Relaxed structures: In3AlN4

One point defect at a time was put into In3AlN4: In vacancy (site 1 of 3); N interstitial. The perfect cell has 32 atoms. Its lattice was held, and the atoms relaxed.

A neutral In vacancy (site 1 of 3) in In3AlN4 (P3m1), 32-atom cell, spin-polarized, relaxed in PBE (GPAW):
{"group": "P3m1", "cell": {"a": 6.914, "c": 11.294}, "sites": [["Al", "1c", "2/3", "1/3", 0.2495], ["Al", "3d", 0.1665, 0.3331, 0.2467], ["In", "1a", 0, 0, 0.012], ["In", "1a", 0, 0, 0.4863], ["In", "3d", 0.0075, 0.5038, 0.4878], ["In", "3d", 0.1645, 0.3291, 0.7488], ["In", "3d", 0.5004, 0.0008, 0.0117], ["N", "1a", 0, 0, 0.2926], ["N", "1a", 0, 0, 0.8197], ["N", "1c", "2/3", "1/3", 0.0818], ["N", "1c", "2/3", "1/3", 0.5261], ["N", "3d", 0.0023, 0.5012, 0.2918], ["N", "3d", 0.0223, 0.5112, 0.8228], ["N", "3d", 0.1657, 0.3313, 0.5574], ["N", "3d", 0.1663, 0.3326, 0.0808]]}

A neutral N interstitial in In3AlN4 (P3m1), 32-atom cell, spin-polarized, relaxed in PBE (GPAW):
33
Lattice="3.4568 -5.9874 0 -6.9137 0 0 0 0 -11.294" pbc="T T T"
N -1.735 -5.016 -9.195
N 1.698 -5.028 -9.235
N -3.465 -2.003 -9.201
N -0.013 -2.017 -9.228
In 1.726 -3.03 -8.484
In -0.022 -0.013 -8.459
In -1.741 -3.016 -8.443
In -3.473 -0.021 -8.399
N -3.452 -5.962 -6.288
N -5.101 -3.042 -6.325
N -1.689 -2.997 -6.261
N -3.464 -0.018 -6.226
In 0.091 -1.998 -5.672
In 1.727 -5.004 -5.465
In -1.73 -4.988 -5.447
In -3.421 -2.016 -5.448
N 0.6 -1.804 -3.488
N -1.786 -4.953 -3.255
N 1.69 -4.949 -3.274
N -3.516 -2.025 -3.255
N -0.762 -1.767 -3.193
Al 3.396 -5.963 -2.772
Al -5.074 -3.059 -2.758
Al -1.989 -3.088 -2.681
Al -3.506 -0.017 -2.749
N 1.675 -3.024 -0.873
N -3.5 -0.028 -0.872
N -0.032 -0.03 -0.877
N -1.825 -3.054 -0.806
In -1.769 -5.045 -0.064
In 1.689 -5.026 -0.109
In -3.527 -2.005 -0.062
In -0.071 -2.033 -0.12
